Relaxed structures: AuCuPdSn

In AuCuPdSn, every Cu atom was replaced by Co or Ag. Each began in the structure of AuCuPdSn, and the atoms and the lattice relaxed within its symmetry.

AuAgPdSn (Ama2), relaxed in PBEsol (VASP):
{"group": "Ama2", "cell": {"a": 4.703, "b": 10.096, "c": 5.825}, "sites": [["Ag", "4b", 0.25, 0.0808, 0.2405], ["Au", "4b", 0.25, 0.3354, 0.5021], ["Pd", "4b", 0.25, 0.0864, 0.7441], ["Sn", "4b", 0.25, 0.338, 0.0133]]}

AuAgPdSn (Ama2), held on the lattice of AuCuPdSn, relaxed in r2SCAN (VASP):
{"group": "Ama2", "cell": {"a": 4.595, "b": 9.937, "c": 5.748}, "sites": [["Ag", "4b", 0.25, 0.4192, 0.2567], ["Au", "4b", 0.25, 0.1651, 0.9986], ["Pd", "4b", 0.25, 0.4143, 0.756], ["Sn", "4b", 0.25, 0.1632, 0.4888]]}

AuAgPdSn (Ama2), held on the lattice of AuCuPdSn, relaxed in PBEsol (VASP):
{"group": "Ama2", "cell": {"a": 4.568, "b": 9.8, "c": 5.72}, "sites": [["Ag", "4b", 0.25, 0.4182, 0.2558], ["Au", "4b", 0.25, 0.1638, 0.9991], ["Pd", "4b", 0.25, 0.4137, 0.7551], ["Sn", "4b", 0.25, 0.1629, 0.4901]]}
